Crystal record: Ag2CoSnO4 (Pc)

The starting structure is that of Ag2ZnSiO4 (Pc), with Zn replaced by Co, and Si replaced by Sn.

VASP relaxed the atoms and the lattice in PBE+U, with PBE PAW potentials (O, Co, Ag, Sn_d), a 520 eV cutoff, Gaussian smearing of 0.05 eV, U = 3.32 eV on Co d and 5×4×3 k-points along the computed cell's own vectors. r2SCAN was run once at that geometry, with no U, from the same starting spins. The spins are collinear and spin–orbit coupling is left out, so no moment has an orbital part. An atom's moment is the part within a sphere round it, so the atoms' moments needn't add up to the cell's. In a test, such moments on V to Ni lay typically 0.2 to 0.4 μB from measured ordered moments. In a test, a search of spin orders like the one below ended with antiparallel spins for three in four known antiferromagnets, and with parallel ones for seven in eight ferromagnets.

Computing times, on virtual CPUs of a shared server
Method | k-points | Work | Runs | Total CPU time
PBE+U (VASP) | 5×4×3 | 1 cell of 16 atoms, relaxed | 11 | 3.7 h
r2SCAN (VASP) | 5×4×3 | 1 cell of 16 atoms, fixed geometry | 1 | 61 min
A total includes any relaxation, mostly from another method's geometry, and further runs for band edges, spin states, other properties or references, whose cells and meshes can differ.

In a metal, r2SCAN tends to overstate moments. The PBE+U formation energy is against the pure elements, each relaxed by the same method but with no U on Co. It includes the fitted corrections of Wang et al. (2021) that the Materials Project uses: −0.687 eV for each O and −1.638 eV for each Co. In a test on known compounds, such values lay typically 0.05 eV per atom from measured enthalpies, and over 0.18 in one case of ten. It doesn't show whether the crystal is stable against other compounds.

Property | Method and value
Net spin moment of the 16-atom cell | PBE+U gives 0.00 μB, r2SCAN gives 0.00 μB
Formation energy | PBE+U gives −1.105 eV/atom
Volume | PBE+U gives 15.62 Å³ per atom

In PBE+U the state given has antiparallel spins that cancel, and no gap or one of under 0.1 eV. Its spins started with sizes of 4 μB on Co. The crystal was first relaxed from a start with parallel spins, and one other pattern of signs was then tried at that geometry. That lay 3 meV per atom of Co below the first state, so it was relaxed in its turn and is the one given. The first had parallel spins, with a net moment of 6.03 μB for this cell. So small a difference leaves the true order open. The relaxation kept the symmetry of the atoms and their starting spins. Any distortions of under 0.02 Å were then averaged out.

The crystal is monoclinic (Pc). Its 16-atom cell in JSON:
{"lattice_angstrom": [[5.7733, 0.0, -0.0411], [0.0, 5.8707, 0.0], [-5.7013, 0.0, 7.413]], "species": ["O", "O", "O", "O", "O", "O", "O", "O", "Co", "Co", "Ag", "Ag", "Ag", "Ag", "Sn", "Sn"], "fractional": [[0.6369, 0.3059, 0.7875], [0.6369, 0.6941, 0.2875], [0.3101, 0.7941, 0.4684], [0.3101, 0.2059, 0.9684], [0.1418, 0.6561, 0.7244], [0.9528, 0.1494, 0.5334], [0.1418, 0.3439, 0.2244], [0.9528, 0.8506, 0.0334], [0.0049, 0.8245, 0.5023], [0.0049, 0.1755, 0.0023], [0.5204, 0.1759, 0.5142], [0.5204, 0.8241, 0.0142], [0.7493, 0.2885, 0.246], [0.7493, 0.7115, 0.746], [0.2608, 0.6698, 0.253], [0.2608, 0.3302, 0.753]]}

Spin moments in μB, in the same order of atoms:
PBE+U: −0.04 0.04 0.02 −0.02 0.04 0.03 −0.04 −0.03 2.68 −2.68 0.00 0.00 0.00 0.00 0.00 0.00
r2SCAN: −0.06 0.06 0.04 −0.04 0.06 0.05 −0.06 −0.05 2.65 −2.65 0.00 0.00 0.00 0.00 0.00 0.00